Relaxed structures: LaLuAl2O6

In LaLuAl2O6, every Lu atom was replaced by Sc or Y. Each began in the structure of LaLuAl2O6, and the atoms and the lattice relaxed within its symmetry.

LaScAl2O6 (I-42m), unstable to distortion according to a learned potential, relaxed in PBE (VASP):
{"group": "I-42m", "cell": {"a": 5.275, "c": 7.491}, "sites": [["Al", "4d", 0, 0.5, 0.25], ["La", "2b", 0, 0, 0.5], ["O", "4c", 0, 0.5, 0], ["O", "8i", 0.1865, 0.1865, 0.7742], ["Sc", "2a", 0, 0, 0]]}

LaYAl2O6 (I-42m), unstable to distortion according to a learned potential, relaxed in PBE (VASP):
{"group": "I-42m", "cell": {"a": 5.317, "c": 7.601}, "sites": [["Al", "4d", 0, 0.5, 0.25], ["La", "2b", 0, 0, 0.5], ["O", "4c", 0, 0.5, 0], ["O", "8i", 0.1992, 0.1992, 0.7618], ["Y", "2a", 0, 0, 0]]}
